Tetragonal Sr4SbAsBr2 from first principles

This crystal was derived from Sr2SbBr (I41/amd) by replacing 50% of the Sb by As in an ordered pattern.

The geometry is from HSE06 (VASP, 450 eV cutoff) under symmetry constraints. Values from r2SCAN (VASP) and the machine-learned potential SevenNet-0 follow a separate relaxation.

Computing times, on virtual CPUs of a shared AMD EPYC server
Method | k-points | One run
HSE06 (VASP) | 2×2×2 | not given
r2SCAN (VASP) | 5×5×5 | not given
GLLB-SC (GPAW) | 5×5×5 | 5.8 min on 2 CPUs
r2SCANh (VASP) | 3×3×3 | not given
SevenNet-0 | n/a | under 1 s on 1 CPU
One run is the wall time to compute the 8-atom cell from scratch, at fixed geometry with those k-points, plus any analysis of its bands, orbitals and charges, which differs between methods. Semilocal runs correct the energies, forces and stresses of HSE06 (VASP) for a coarse k-mesh, and a single run's time leaves them out.

Spin-orbit coupling is left out of the properties listed below, though the crystal holds Sb. The formation energy's elemental references include the Br2 molecule. The HSE06 k-mesh is coarse, which can put its gap about 0.1 eV off.

Property | HSE06 | r2SCAN | SevenNet-0
Band gap (eV) | 1.82 | 1.41 | n/a
Formation energy (eV/atom) | −1.704 | −1.829 | −1.550
Volume per atom (Å³) | 35.04 | 34.83 | 34.90
Bulk modulus (GPa) | 26 | 28 | 40
Harmonic-mean electron mass (m_e) | n/a | 0.396 | n/a

In HSE06 the gap is indirect; the valence edge is mainly Sb p and As p; the conduction edge is mainly Sr d. Local-orbital vdW-DF2 in the program SIESTA disagrees on the harmonic-mean electron mass, giving 0.192 m_e. GLLB-SC in the program GPAW disagrees on the band gap, giving 2.75 eV.

At 0 K, PBEsol in the program GPAW finds no imaginary vibration at the zone centre. Its HSE06 energy of mixing from Sr2SbBr and Sr2AsBr in the I41/amd structure is +7 meV/atom.

The crystal is tetragonal (I-4m2). Its primitive cell in POSCAR format:
Sr4SbAsBr2
1.0
-3.2092 3.2092 6.8042
3.2092 -3.2092 6.8042
3.2092 3.2092 -6.8042
Br Sr As Sb
2 4 1 1
Direct
0 0 0
0.75 0.25 0.5
0.7384 0.7384 0
0.0271 0.5271 0.5
0.4729 0.9729 0.5
0.2616 0.2616 0
0.25 0.75 0.5
0.5 0.5 0